Relaxed structures: ScTa6Nb2

A uniaxial stress strained ScTa6Nb2 along [11-20]. Positive strain is tensile. Indices refer to the conventional cell of the ordered crystal (P-3m1). The atoms and the rest of the lattice relaxed, so that the only stress is the imposed one.

ScTa6Nb2 (P-3m1), -2% uniaxial strain along [11-20], relaxed in r2SCAN (VASP):
{"group": "C2/m", "cell": {"a": 8.233, "b": 4.61, "c": 8.772, "beta": 90.31}, "sites": [["Nb", "4i", 0.1679, 0.5, 0.5476], ["Sc", "2a", 0, 0, 0], ["Ta", "4i", 0.0029, 0, 0.6667], ["Ta", "4i", 0.164, 0.5, 0.2173], ["Ta", "4i", 0.168, 0.5, 0.8631]]}

ScTa6Nb2 (P-3m1), -2% uniaxial strain along [11-20], relaxed in PBEsol (VASP):
{"group": "C2/m", "cell": {"a": 8.146, "b": 4.561, "c": 8.698, "beta": 90.26}, "sites": [["Nb", "4i", 0.1679, 0.5, 0.548], ["Sc", "2a", 0, 0, 0], ["Ta", "4i", 0.0026, 0, 0.6658], ["Ta", "4i", 0.1641, 0.5, 0.217], ["Ta", "4i", 0.1683, 0.5, 0.8672]]}

ScTa6Nb2 (P-3m1), -1% uniaxial strain along [11-20], relaxed in r2SCAN (VASP):
{"group": "C2/m", "cell": {"a": 8.19, "b": 4.657, "c": 8.748, "beta": 90.15}, "sites": [["Nb", "4i", 0.1673, 0.5, 0.5475], ["Sc", "2a", 0, 0, 0], ["Ta", "4i", 0.0015, 0, 0.6667], ["Ta", "4i", 0.1653, 0.5, 0.2173], ["Ta", "4i", 0.1674, 0.5, 0.8626]]}

ScTa6Nb2 (P-3m1), -1% uniaxial strain along [11-20], relaxed in PBEsol (VASP):
{"group": "C2/m", "cell": {"a": 8.102, "b": 4.607, "c": 8.676, "beta": 90.12}, "sites": [["Nb", "4i", 0.1673, 0.5, 0.548], ["Sc", "2a", 0, 0, 0], ["Ta", "4i", 0.0013, 0, 0.6657], ["Ta", "4i", 0.1654, 0.5, 0.2171], ["Ta", "4i", 0.1675, 0.5, 0.8668]]}

ScTa6Nb2 (P-3m1), +1% uniaxial strain along [11-20], relaxed in r2SCAN (VASP):
{"group": "C2/m", "cell": {"a": 8.102, "b": 4.751, "c": 8.708, "beta": 90.12}, "sites": [["Nb", "4i", 0.166, 0.5, 0.4525], ["Sc", "2a", 0, 0, 0], ["Ta", "4i", 0.0016, 0, 0.6665], ["Ta", "4i", 0.166, 0.5, 0.1378], ["Ta", "4i", 0.1681, 0.5, 0.7827]]}

ScTa6Nb2 (P-3m1), +1% uniaxial strain along [11-20], relaxed in PBEsol (VASP):
{"group": "C2/m", "cell": {"a": 8.024, "b": 4.701, "c": 8.629, "beta": 90.13}, "sites": [["Nb", "4i", 0.1661, 0.5, 0.4521], ["Sc", "2a", 0, 0, 0], ["Ta", "4i", 0.0013, 0, 0.6655], ["Ta", "4i", 0.166, 0.5, 0.1339], ["Ta", "4i", 0.1678, 0.5, 0.7829]]}

ScTa6Nb2 (P-3m1), +2% uniaxial strain along [11-20], relaxed in r2SCAN (VASP):
{"group": "C2/m", "cell": {"a": 8.059, "b": 4.798, "c": 8.693, "beta": 90.21}, "sites": [["Nb", "4i", 0.1652, 0.5, 0.4526], ["Sc", "2a", 0, 0, 0], ["Ta", "4i", 0.0035, 0, 0.6664], ["Ta", "4i", 0.1654, 0.5, 0.1377], ["Ta", "4i", 0.1695, 0.5, 0.7828]]}

ScTa6Nb2 (P-3m1), +2% uniaxial strain along [11-20], relaxed in PBEsol (VASP):
{"group": "C2/m", "cell": {"a": 7.988, "b": 4.747, "c": 8.605, "beta": 90.28}, "sites": [["Nb", "4i", 0.1657, 0.5, 0.4521], ["Sc", "2a", 0, 0, 0], ["Ta", "4i", 0.0024, 0, 0.6655], ["Ta", "4i", 0.1655, 0.5, 0.134], ["Ta", "4i", 0.1689, 0.5, 0.7829]]}

ScTa6Nb2 (P-3m1), +2% uniaxial strain along [11-20], other dimensions held, relaxed in r2SCAN (VASP):
{"group": "C2/m", "cell": {"a": 8.148, "b": 4.798, "c": 8.726, "beta": 90.0}, "sites": [["Nb", "4i", 0.1657, 0.5, 0.5474], ["Sc", "2a", 0, 0, 0], ["Ta", "4i", 0.0023, 0, 0.3336], ["Ta", "4i", 0.1657, 0.5, 0.8607], ["Ta", "4i", 0.1686, 0.5, 0.2177]]}

ScTa6Nb2 (P-3m1), +2% uniaxial strain along [11-20], other dimensions held, relaxed in PBEsol (VASP):
{"group": "C2/m", "cell": {"a": 8.061, "b": 4.747, "c": 8.653, "beta": 90.0}, "sites": [["Nb", "4i", 0.1659, 0.5, 0.5478], ["Sc", "2a", 0, 0, 0], ["Ta", "4i", 0.0018, 0, 0.3346], ["Ta", "4i", 0.1658, 0.5, 0.8643], ["Ta", "4i", 0.1682, 0.5, 0.2174]]}
